Relaxed structures: ZrO2

One point defect at a time was put into ZrO2: Zr vacancy (site 1 of 2); Zr vacancy (site 2 of 2). The perfect cell has 36 atoms. Its lattice was held, and the atoms relaxed.

ZrO2 (C2/m), relaxed in r2SCAN+D3(BJ):
{"group": "C2/m", "cell": {"a": 6.116, "b": 8.928, "c": 5.725, "beta": 121.67}, "sites": [["O", "4i", 0.1755, 0, 0.7703], ["O", "8j", 0.2041, 0.1703, 0.2866], ["Zr", "2a", 0, 0, 0], ["Zr", "4h", 0, 0.1823, 0.5]]}

A neutral Zr vacancy (site 1 of 2) in ZrO2 (C2/m), 36-atom cell, spin-polarized, relaxed in HSE06:
{"group": "C2", "cell": {"a": 15.583, "b": 8.889, "c": 9.755, "beta": 127.94}, "sites": [["O", "4c", 0.0107, 0.7929, 0.1105], ["O", "4c", 0.0263, 0.6833, 0.6784], ["O", "4c", 0.0292, 0.1761, 0.1869], ["O", "4c", 0.0335, 0.3434, 0.6725], ["O", "4c", 0.1021, 0.9967, 0.7273], ["O", "4c", 0.1118, 0.4969, 0.2224], ["O", "4c", 0.1425, 0.5118, 0.5231], ["O", "4c", 0.1569, 0.9994, 0.0491], ["O", "4c", 0.2138, 0.8339, 0.5619], ["O", "4c", 0.2187, 0.1736, 0.5805], ["O", "4c", 0.2217, 0.3284, 0.0766], ["O", "4c", 0.225, 0.6636, 0.0808], ["Zr", "2b", 0, 0.5109, 0.5], ["Zr", "4c", 0.1149, 0.1873, 0.8684], ["Zr", "4c", 0.1245, 0.3178, 0.3739], ["Zr", "4c", 0.1267, 0.6803, 0.3675], ["Zr", "4c", 0.1315, 0.8117, 0.8903], ["Zr", "4c", 0.2408, 0.9969, 0.7414]]}

A neutral Zr vacancy (site 1 of 2) in ZrO2 (C2/m), 36-atom cell, spin-polarized, relaxed in PBEsol:
{"group": "C2", "cell": {"a": 15.507, "b": 8.884, "c": 9.747, "beta": 127.87}, "sites": [["O", "4c", 0.0146, 0.7872, 0.124], ["O", "4c", 0.0258, 0.6854, 0.6724], ["O", "4c", 0.0277, 0.1734, 0.1836], ["O", "4c", 0.0319, 0.3422, 0.6714], ["O", "4c", 0.1008, 0.9979, 0.7199], ["O", "4c", 0.1093, 0.4938, 0.221], ["O", "4c", 0.1399, 0.0073, 0.0252], ["O", "4c", 0.1444, 0.508, 0.5256], ["O", "4c", 0.2152, 0.8328, 0.563], ["O", "4c", 0.2179, 0.1711, 0.5796], ["O", "4c", 0.2223, 0.3308, 0.0749], ["O", "4c", 0.2225, 0.6678, 0.0833], ["Zr", "2b", 0, 0.514, 0.5], ["Zr", "4c", 0.1209, 0.1864, 0.8707], ["Zr", "4c", 0.1234, 0.3166, 0.3754], ["Zr", "4c", 0.1261, 0.6801, 0.3652], ["Zr", "4c", 0.1262, 0.8187, 0.8906], ["Zr", "4c", 0.2412, 0.9931, 0.7422]]}

A neutral Zr vacancy (site 1 of 2) in ZrO2 (C2/m), 36-atom cell, spin-polarized, relaxed in r2SCAN:
{"group": "C2", "cell": {"a": 15.602, "b": 8.927, "c": 9.778, "beta": 128.02}, "sites": [["O", "4c", 0.0125, 0.795, 0.118], ["O", "4c", 0.0265, 0.6828, 0.6764], ["O", "4c", 0.0292, 0.1756, 0.184], ["O", "4c", 0.0336, 0.3422, 0.6733], ["O", "4c", 0.1008, 0.9973, 0.7253], ["O", "4c", 0.1108, 0.4975, 0.2207], ["O", "4c", 0.1433, 0.5105, 0.524], ["O", "4c", 0.1546, 0.9993, 0.0468], ["O", "4c", 0.2138, 0.8343, 0.5625], ["O", "4c", 0.218, 0.1735, 0.5795], ["O", "4c", 0.2216, 0.329, 0.0771], ["O", "4c", 0.2242, 0.6635, 0.0799], ["Zr", "2b", 0, 0.5095, 0.5], ["Zr", "4c", 0.1157, 0.1863, 0.8707], ["Zr", "4c", 0.1242, 0.3178, 0.3729], ["Zr", "4c", 0.1265, 0.6805, 0.3673], ["Zr", "4c", 0.1301, 0.8126, 0.8895], ["Zr", "4c", 0.24, 0.9972, 0.741]]}

A neutral Zr vacancy (site 1 of 2) in ZrO2 (C2/m), 36-atom cell, spin-polarized, relaxed in r2SCAN+D3(BJ):
{"group": "C2", "cell": {"a": 15.559, "b": 8.928, "c": 9.746, "beta": 128.17}, "sites": [["O", "4c", 0.0128, 0.796, 0.1176], ["O", "4c", 0.0269, 0.6822, 0.6768], ["O", "4c", 0.0295, 0.1755, 0.1823], ["O", "4c", 0.0335, 0.3417, 0.674], ["O", "4c", 0.0995, 0.9972, 0.7246], ["O", "4c", 0.1106, 0.4977, 0.2192], ["O", "4c", 0.1439, 0.5103, 0.5246], ["O", "4c", 0.1558, 0.999, 0.0497], ["O", "4c", 0.2131, 0.8348, 0.5614], ["O", "4c", 0.2175, 0.1735, 0.5788], ["O", "4c", 0.2219, 0.3292, 0.078], ["O", "4c", 0.2246, 0.6632, 0.0801], ["Zr", "2b", 0, 0.509, 0.5], ["Zr", "4c", 0.1156, 0.1857, 0.8722], ["Zr", "4c", 0.1241, 0.3182, 0.3719], ["Zr", "4c", 0.1263, 0.6802, 0.3666], ["Zr", "4c", 0.1301, 0.813, 0.8901], ["Zr", "4c", 0.2388, 0.9975, 0.7397]]}

A neutral Zr vacancy (site 2 of 2) in ZrO2 (C2/m), 36-atom cell, spin-polarized, relaxed in HSE06:
{"group": "C2", "cell": {"a": 15.583, "b": 8.889, "c": 9.755, "beta": 127.94}, "sites": [["O", "4c", 0.0171, 0.8751, 0.1509], ["O", "4c", 0.0325, 0.3648, 0.6782], ["O", "4c", 0.0933, 0.2039, 0.2026], ["O", "4c", 0.0955, 0.5458, 0.2004], ["O", "4c", 0.0964, 0.0535, 0.71], ["O", "4c", 0.108, 0.7296, 0.7076], ["O", "4c", 0.1504, 0.1992, 0.5423], ["O", "4c", 0.1552, 0.05, 0.0517], ["O", "4c", 0.1564, 0.7039, 0.052], ["O", "4c", 0.1689, 0.5285, 0.5564], ["O", "4c", 0.2318, 0.8751, 0.5939], ["O", "4c", 0.2364, 0.3708, 0.1057], ["Zr", "2a", 0, 0.0638, 0], ["Zr", "2a", 0, 0.6918, 0], ["Zr", "2b", 0, 0.1834, 0.5], ["Zr", "4c", 0.1263, 0.3806, 0.3781], ["Zr", "4c", 0.1281, 0.8811, 0.8898], ["Zr", "4c", 0.2474, 0.6828, 0.7322], ["Zr", "4c", 0.2481, 0.0567, 0.7455]]}

A neutral Zr vacancy (site 2 of 2) in ZrO2 (C2/m), 36-atom cell, spin-polarized, relaxed in PBEsol:
{"group": "C2", "cell": {"a": 15.507, "b": 8.884, "c": 9.747, "beta": 127.87}, "sites": [["O", "4c", 0.0179, 0.8757, 0.1523], ["O", "4c", 0.0305, 0.3555, 0.6754], ["O", "4c", 0.0924, 0.2034, 0.2017], ["O", "4c", 0.0932, 0.5467, 0.1995], ["O", "4c", 0.0981, 0.0509, 0.7105], ["O", "4c", 0.109, 0.7365, 0.7058], ["O", "4c", 0.1535, 0.2001, 0.5435], ["O", "4c", 0.1563, 0.0507, 0.0519], ["O", "4c", 0.1563, 0.702, 0.0503], ["O", "4c", 0.1683, 0.5284, 0.5554], ["O", "4c", 0.2307, 0.3714, 0.0985], ["O", "4c", 0.2334, 0.8756, 0.5953], ["Zr", "2a", 0, 0.0625, 0], ["Zr", "2a", 0, 0.6924, 0], ["Zr", "2b", 0, 0.1929, 0.5], ["Zr", "4c", 0.1174, 0.379, 0.3702], ["Zr", "4c", 0.1284, 0.8801, 0.8895], ["Zr", "4c", 0.2471, 0.6846, 0.7314], ["Zr", "4c", 0.2489, 0.0568, 0.7427]]}

A neutral Zr vacancy (site 2 of 2) in ZrO2 (C2/m), 36-atom cell, spin-polarized, relaxed in r2SCAN:
{"group": "C2", "cell": {"a": 15.602, "b": 8.927, "c": 9.778, "beta": 128.02}, "sites": [["O", "4c", 0.0181, 0.8752, 0.1524], ["O", "4c", 0.0319, 0.3643, 0.6766], ["O", "4c", 0.0931, 0.2038, 0.2024], ["O", "4c", 0.0948, 0.5456, 0.2], ["O", "4c", 0.0968, 0.0545, 0.711], ["O", "4c", 0.1075, 0.7311, 0.7067], ["O", "4c", 0.1513, 0.1987, 0.5419], ["O", "4c", 0.156, 0.0496, 0.0526], ["O", "4c", 0.1567, 0.7039, 0.0519], ["O", "4c", 0.1665, 0.5276, 0.5554], ["O", "4c", 0.2313, 0.8749, 0.5932], ["O", "4c", 0.2343, 0.3709, 0.1028], ["Zr", "2a", 0, 0.0635, 0], ["Zr", "2a", 0, 0.692, 0], ["Zr", "2b", 0, 0.1865, 0.5], ["Zr", "4c", 0.1245, 0.3795, 0.3758], ["Zr", "4c", 0.1276, 0.8808, 0.8888], ["Zr", "4c", 0.2459, 0.6828, 0.7312], ["Zr", "4c", 0.2482, 0.0568, 0.7449]]}

A neutral Zr vacancy (site 2 of 2) in ZrO2 (C2/m), 36-atom cell, spin-polarized, relaxed in r2SCAN+D3(BJ):
{"group": "C2", "cell": {"a": 15.559, "b": 8.928, "c": 9.746, "beta": 128.17}, "sites": [["O", "4c", 0.019, 0.8753, 0.1536], ["O", "4c", 0.0329, 0.3649, 0.6788], ["O", "4c", 0.0935, 0.2037, 0.2028], ["O", "4c", 0.0949, 0.5456, 0.2001], ["O", "4c", 0.0966, 0.0549, 0.711], ["O", "4c", 0.1055, 0.7319, 0.7034], ["O", "4c", 0.1514, 0.199, 0.5419], ["O", "4c", 0.1564, 0.0491, 0.053], ["O", "4c", 0.1567, 0.7035, 0.0513], ["O", "4c", 0.1644, 0.5272, 0.5549], ["O", "4c", 0.2304, 0.875, 0.5914], ["O", "4c", 0.2342, 0.37, 0.1026], ["Zr", "2a", 0, 0.0632, 0], ["Zr", "2a", 0, 0.6925, 0], ["Zr", "2b", 0, 0.188, 0.5], ["Zr", "4c", 0.1244, 0.3794, 0.3756], ["Zr", "4c", 0.1274, 0.8807, 0.8882], ["Zr", "4c", 0.245, 0.683, 0.7303], ["Zr", "4c", 0.2481, 0.0561, 0.745]]}
